Relaxed structures: RuRhTe4

One point defect at a time was put into RuRhTe4: Ru vacancy; Rh-on-Ru antisite; Te vacancy (next to 2 Rh, 1 Ru and 1 Te). The perfect cell has 24 atoms. Its lattice was held, and the atoms relaxed.

RuRhTe4 (P21/c), relaxed in PBEsol:
{"group": "P2_1/c", "cell": {"a": 6.391, "b": 6.406, "c": 6.403, "beta": 90.07}, "sites": [["Rh", "2a", 0, 0, 0], ["Ru", "2d", 0.5, 0, 0.5], ["Te", "4e", 0.1337, 0.1305, 0.6295], ["Te", "4e", 0.3724, 0.6317, 0.6321]]}

A neutral Ru vacancy in RuRhTe4 (P21/c), 24-atom cell, relaxed in r2SCAN:
23
Lattice="-6.4551 0 -6.4722 6.4582 6.4746 -0.0009 6.4582 -6.4746 -0.0009" pbc="T T T"
Te 2.457 0.805 -5.663
Te 0.815 4.03 -5.688
Te 0.859 -2.396 -5.605
Te -4.084 0.834 -5.619
Te 4.052 -2.363 -4.083
Te -0.86 0.84 -4.069
Te 5.618 0.815 -4.047
Te 4.007 4.046 -4.047
Rh 0.002 -3.237 -3.237
Ru -3.228 0 -3.236
Ru 3.231 0 -3.237
Rh 0.002 3.237 -3.237
Te 2.454 -4.046 -2.427
Te 0.844 -0.815 -2.427
Te 7.321 -0.84 -2.405
Te 2.41 2.363 -2.391
Te 10.545 -0.834 -0.855
Te 5.602 2.396 -0.869
Te 5.646 -4.03 -0.786
Te 4.004 -0.805 -0.811
Ru 3.229 -3.237 0
Rh 0 0 0
Rh 6.458 0 -0.001

A neutral Ru vacancy in RuRhTe4 (P21/c), 24-atom cell, relaxed in PBEsol:
23
Lattice="-6.3859 0 -6.4005 6.391 6.4058 -0.0028 6.391 -6.4058 -0.0028" pbc="T T T"
Te 2.421 0.806 -5.593
Te -4.048 0.867 -5.552
Te 0.816 3.998 -5.615
Te 0.9 -2.367 -5.535
Te 4.015 -2.329 -4.083
Te -0.854 0.839 -4.034
Te 5.553 0.819 -4.017
Te 3.978 4.012 -4.014
Rh 0.003 -3.203 -3.202
Ru -3.193 0 -3.2
Ru 3.198 0 -3.203
Rh 0.003 3.203 -3.202
Te 2.418 -4.012 -2.393
Te 0.843 -0.819 -2.389
Te 7.251 -0.839 -2.372
Te 2.382 2.329 -2.323
Te 10.444 -0.867 -0.854
Te 5.496 2.367 -0.871
Te 5.58 -3.998 -0.791
Te 3.975 -0.806 -0.813
Ru 3.196 -3.203 -0.001
Rh 0 0 0
Rh 6.391 0 -0.003

A neutral Rh-on-Ru antisite in RuRhTe4 (P21/c), 24-atom cell, relaxed in r2SCAN:
24
Lattice="-6.4551 0 -6.4722 6.4582 6.4746 -0.0009 6.4582 -6.4746 -0.0009" pbc="T T T"
Te 0.848 4.065 -5.652
Te 0.855 -2.385 -5.62
Te -4.062 0.836 -5.611
Te 2.419 0.84 -5.629
Te 4.059 -2.372 -4.076
Te -0.851 0.833 -4.062
Te 5.601 0.837 -4.069
Te 4.046 4.079 -4.08
Rh 0.002 -3.237 -3.237
Ru -3.228 0 -3.236
Ru 3.231 0 -3.237
Rh 0.002 3.237 -3.237
Te 2.416 -4.079 -2.394
Te 0.86 -0.837 -2.405
Te 7.313 -0.833 -2.412
Te 2.402 2.372 -2.398
Te 10.523 -0.836 -0.863
Te 5.606 2.385 -0.854
Te 5.613 -4.065 -0.822
Te 4.043 -0.84 -0.845
Ru 3.229 -3.237 0
Rh 0 0 0
Rh 6.458 0 -0.001
Rh 3.229 3.237 0

A neutral Rh-on-Ru antisite in RuRhTe4 (P21/c), 24-atom cell, relaxed in PBEsol:
24
Lattice="-6.3859 0 -6.4005 6.391 6.4058 -0.0028 6.391 -6.4058 -0.0028" pbc="T T T"
Te 2.386 0.839 -5.561
Te 0.849 4.032 -5.581
Te 0.858 -2.349 -5.549
Te -4.028 0.837 -5.541
Te 4.028 -2.34 -4.043
Te -0.848 0.834 -4.028
Te 5.536 0.84 -4.038
Te 4.014 4.044 -4.046
Rh 0.003 -3.203 -3.202
Ru -3.193 0 -3.2
Ru 3.198 0 -3.203
Rh 0.003 3.203 -3.202
Te 2.382 -4.044 -2.361
Te 0.861 -0.84 -2.368
Te 7.244 -0.834 -2.378
Te 2.368 2.34 -2.363
Te 10.424 -0.837 -0.865
Te 5.538 2.349 -0.857
Te 5.547 -4.032 -0.825
Te 4.01 -0.839 -0.845
Ru 3.196 -3.203 -0.001
Rh 0 0 0
Rh 6.391 0 -0.003
Rh 3.196 3.203 -0.001

A neutral Te vacancy (next to 2 Rh, 1 Ru and 1 Te) in RuRhTe4 (P21/c), 24-atom cell, relaxed in r2SCAN:
23
Lattice="-6.4551 0 -6.4722 6.4582 6.4746 -0.0009 6.4582 -6.4746 -0.0009" pbc="T T T"
Te 2.39 0.795 -5.659
Te 0.851 4.054 -5.661
Te -4.079 0.879 -5.635
Te 3.976 -2.42 -4.114
Te -0.856 0.818 -4.051
Te 4.099 4.074 -4.118
Te 5.624 0.806 -4.04
Ru 3.215 -0.017 -3.255
Rh -0.008 3.222 -3.257
Ru 3.226 6.471 -3.24
Rh 6.435 3.189 -3.135
Te 0.82 -0.865 -2.48
Te 2.431 -4.087 -2.393
Te 2.444 2.404 -2.443
Te 7.299 -0.875 -2.347
Te 10.498 -0.823 -0.858
Te 4.011 -0.829 -0.836
Te 5.565 2.407 -0.814
Te 5.81 -3.9 -0.654
Ru 3.296 3.226 -0.066
Rh 6.396 0.084 -0.018
Ru 9.683 3.227 -0.013
Rh 6.455 6.452 -0.02

A neutral Te vacancy (next to 2 Rh, 1 Ru and 1 Te) in RuRhTe4 (P21/c), 24-atom cell, relaxed in PBEsol:
23
Lattice="-6.3859 0 -6.4005 6.391 6.4058 -0.0028 6.391 -6.4058 -0.0028" pbc="T T T"
Te 2.361 0.797 -5.589
Te -4.05 0.883 -5.562
Te 0.85 4.017 -5.594
Te 3.947 -2.385 -4.079
Te 4.069 4.042 -4.085
Te -0.855 0.822 -4.014
Te 5.563 0.802 -4.008
Ru 3.187 -0.014 -3.218
Rh -0.012 3.19 -3.226
Ru 3.191 6.4 -3.21
Rh 6.376 3.157 -3.121
Te 2.401 -4.054 -2.359
Te 0.823 -0.863 -2.441
Te 2.406 2.374 -2.41
Te 7.238 -0.881 -2.312
Te 10.399 -0.821 -0.86
Te 3.979 -0.826 -0.834
Te 5.493 2.366 -0.824
Te 5.755 -3.852 -0.643
Ru 3.239 3.198 -0.061
Rh 6.337 0.067 -0.013
Ru 9.585 3.189 -0.014
Rh 6.387 6.382 -0.024
